Relaxed structures: BaAg3Sn

In BaAg3Sn, a fraction x of the Sn atoms was replaced by Pb. Every composition used one cell of 10 atoms with 2 of these sites, and the atoms and the lattice relaxed.

BaAg3Sn (Fmm2), relaxed in r2SCAN (our DFT code):
{"group": "Fmm2", "cell": {"a": 7.088, "b": 7.114, "c": 10.366}, "sites": [["Ag", "4a", 0, 0, 0.632], ["Ag", "8b", 0.25, 0.25, 0.2551], ["Ba", "4a", 0, 0, 0.9994], ["Sn", "4a", 0, 0, 0.3643]]}

BaAg3Sn (Fmm2), relaxed in PBEsol (our DFT code):
{"group": "Fmm2", "cell": {"a": 6.994, "b": 7.023, "c": 10.219}, "sites": [["Ag", "4a", 0, 0, 0.6321], ["Ag", "8b", 0.25, 0.25, 0.2539], ["Ba", "4a", 0, 0, 0.0004], ["Sn", "4a", 0, 0, 0.3654]]}

BaAg3Sn (Fmm2), relaxed in optPBE-vdW (VASP):
{"group": "Fmm2", "cell": {"a": 7.177, "b": 7.205, "c": 10.446}, "sites": [["Ag", "4a", 0, 0, 0.6317], ["Ag", "8b", 0.25, 0.25, 0.2546], ["Ba", "4a", 0, 0, 0.9998], ["Sn", "4a", 0, 0, 0.365]]}

BaAg3Sn (Fmm2), relaxed in HSE06 (our DFT code):
{"group": "Fmm2", "cell": {"a": 7.148, "b": 7.174, "c": 10.404}, "sites": [["Ag", "4a", 0, 0, 0.63], ["Ag", "8b", 0.25, 0.25, 0.2572], ["Ba", "4a", 0, 0, 0.9992], ["Sn", "4a", 0, 0, 0.3622]]}

BaAg3Sn (Fmm2), relaxed in HSEsol (our DFT code):
{"group": "Fmm2", "cell": {"a": 7.037, "b": 7.064, "c": 10.23}, "sites": [["Ag", "4a", 0, 0, 0.6311], ["Ag", "8b", 0.25, 0.25, 0.2561], ["Ba", "4a", 0, 0, 0.9996], ["Sn", "4a", 0, 0, 0.3629]]}

Ba2Ag6SnPb (Amm2), relaxed in PBEsol (our DFT code):
{"group": "Amm2", "cell": {"a": 6.739, "b": 7.034, "c": 10.7}, "sites": [["Ag", "2a", 0, 0, 0.5902], ["Ag", "2b", 0.5, 0, 0.1715], ["Ag", "8f", 0.2312, 0.2123, 0.7514], ["Ba", "2a", 0, 0, 0.0089], ["Ba", "2b", 0.5, 0, 0.4974], ["Pb", "2b", 0.5, 0, 0.8979], ["Sn", "2a", 0, 0, 0.3403]]}

Ba2Ag6SnPb (Amm2), relaxed in optPBE-vdW (VASP):
{"group": "Amm2", "cell": {"a": 7.035, "b": 7.181, "c": 10.84}, "sites": [["Ag", "2a", 0, 0, 0.5966], ["Ag", "2b", 0.5, 0, 0.1675], ["Ag", "8f", 0.2342, 0.2189, 0.7515], ["Ba", "2a", 0, 0, 0.006], ["Ba", "2b", 0.5, 0, 0.4975], ["Pb", "2b", 0.5, 0, 0.894], ["Sn", "2a", 0, 0, 0.3438]]}

Ba2Ag6SnPb (Amm2), relaxed in HSE06 (our DFT code):
{"group": "Amm2", "cell": {"a": 6.891, "b": 7.226, "c": 10.856}, "sites": [["Ag", "2a", 0, 0, 0.5909], ["Ag", "2b", 0.5, 0, 0.1681], ["Ag", "8f", 0.2293, 0.2137, 0.7544], ["Ba", "2a", 0, 0, 0.0077], ["Ba", "2b", 0.5, 0, 0.4948], ["Pb", "2b", 0.5, 0, 0.8934], ["Sn", "2a", 0, 0, 0.339]]}

Ba2Ag6SnPb (Amm2), relaxed in HSEsol (our DFT code):
{"group": "Amm2", "cell": {"a": 6.752, "b": 7.111, "c": 10.705}, "sites": [["Ag", "2a", 0, 0, 0.5894], ["Ag", "2b", 0.5, 0, 0.1705], ["Ag", "8f", 0.2295, 0.2119, 0.7535], ["Ba", "2a", 0, 0, 0.0079], ["Ba", "2b", 0.5, 0, 0.496], ["Pb", "2b", 0.5, 0, 0.8958], ["Sn", "2a", 0, 0, 0.338]]}

BaAg3Pb (Fmm2), relaxed in r2SCAN (our DFT code):
{"group": "Fmm2", "cell": {"a": 7.198, "b": 7.222, "c": 10.408}, "sites": [["Ag", "4a", 0, 0, 0.6415], ["Ag", "8b", 0.25, 0.25, 0.2489], ["Ba", "4a", 0, 0, 0.9984], ["Pb", "4a", 0, 0, 0.3681]]}

BaAg3Pb (Fmm2), relaxed in PBEsol (our DFT code):
{"group": "Fmm2", "cell": {"a": 7.115, "b": 7.135, "c": 10.248}, "sites": [["Ag", "4a", 0, 0, 0.6418], ["Ag", "8b", 0.25, 0.25, 0.2479], ["Ba", "4a", 0, 0, 0.9992], ["Pb", "4a", 0, 0, 0.369]]}

BaAg3Pb (Fmm2), relaxed in optPBE-vdW (VASP):
{"group": "Fmm2", "cell": {"a": 7.325, "b": 7.331, "c": 10.459}, "sites": [["Ag", "4a", 0, 0, 0.6428], ["Ag", "8b", 0.25, 0.25, 0.2477], ["Ba", "4a", 0, 0, 0.9986], ["Pb", "4a", 0, 0, 0.369]]}

BaAg3Pb (Fmm2), relaxed in HSE06 (our DFT code):
{"group": "Fmm2", "cell": {"a": 7.271, "b": 7.294, "c": 10.426}, "sites": [["Ag", "4a", 0, 0, 0.6397], ["Ag", "8b", 0.25, 0.25, 0.2512], ["Ba", "4a", 0, 0, 0.9982], ["Pb", "4a", 0, 0, 0.3656]]}
